Orthorhombic Ta3Mn3Co3Al2Ga from first principles

This crystal was modelled from TaMnCoGa (F-43m) by replacing 66.7% of the Ga by Al in an ordered pattern.

The geometry is from r2SCAN (our DFT code, 500 eV cutoff) under symmetry constraints. Single-point runs followed with the hybrid HSE06 (VASP). Values from PBEsol (our DFT code) follow a separate relaxation.

Computing times, on virtual CPUs of a shared AMD EPYC server
Method | k-points | One run
r2SCAN (our DFT code) | 8×8×8 | 2.6 min on 2 CPUs
PBEsol (our DFT code) | 8×8×8 | 3 min on 1 CPU
HSE06 (VASP) | 4×4×4 | not given
RPA@r2SCAN (VASP) | n/a | not given
One run is the wall time to compute the 12-atom cell from scratch, at fixed geometry with those k-points, plus any analysis of its bands, orbitals and charges, which differs between methods. Semilocal runs correct the energies, forces and stresses of HSE06 (VASP) for a coarse k-mesh, and a single run's time leaves them out. The RPA's time for a cell covers about twenty starts of its program, on the primitive cell and several k-meshes, which count as one run.

The properties listed below are for a state with no moment on Co or Mn. The formation energy's elemental references include antiferromagnetic fcc Mn. The HSE06 k-mesh is coarse, which can put its gap about 0.05 eV off.

The crystal is orthorhombic (Imm2). Its primitive cell in fractional coordinates:
a, b, c = 4.169, 5.897, 7.222 Å; α, β, γ = 65.9°, 73.22°, 90°
Mn 0.5 0.7519 0
Mn 0.8326 0.0817 0.3348
Mn 0.1674 0.4165 0.6652
Co 0.1674 0.9185 0.6652
Co 0.5 0.2477 0
Co 0.8326 0.5837 0.3348
Al 0.3331 0.8329 0.3339
Al 0.6669 0.1668 0.6661
Ga 0 0.5003 0
Ta 0 0.0003 0
Ta 0.3338 0.3337 0.3323
Ta 0.6662 0.666 0.6677

Property | r2SCAN | HSE06 | PBEsol
Band gap (eV) | 0.36 | 1.36 | 0.06
Formation energy (eV/atom) | −0.283 | n/a | −0.379
Volume per atom (Å³) | 12.81 | n/a | 12.67
Bulk modulus (GPa) | 230 | n/a | 230
Harmonic-mean hole mass (m_e) | 0.58 | n/a | n/a
Shear modulus (GPa) | 141 | n/a | 125

In r2SCAN the valence edge is mainly Mn d and Co d.

At 0 K, PBEsol finds no imaginary vibration at the zone centre. The RPA's numerical error is about 5 meV per atom in a crystal with a clear gap and 15 in one without, or at times three times that, so it doesn't resolve smaller differences. Its formation energies count from magnetic elements whose own energies can be 0.1 to 0.2 eV per atom off. Between two structures, the frozen 4f shell of Ta can add up to 5 meV per atom for each 1% by which their volumes differ. In RPA@r2SCAN (VASP), at the r2SCAN geometry, this crystal's formation energy from the elements is −0.340 eV/atom, and its energy of mixing from TaMnCoGa and TaMnCoAl in the F-43m structure is 12.1 meV/atom.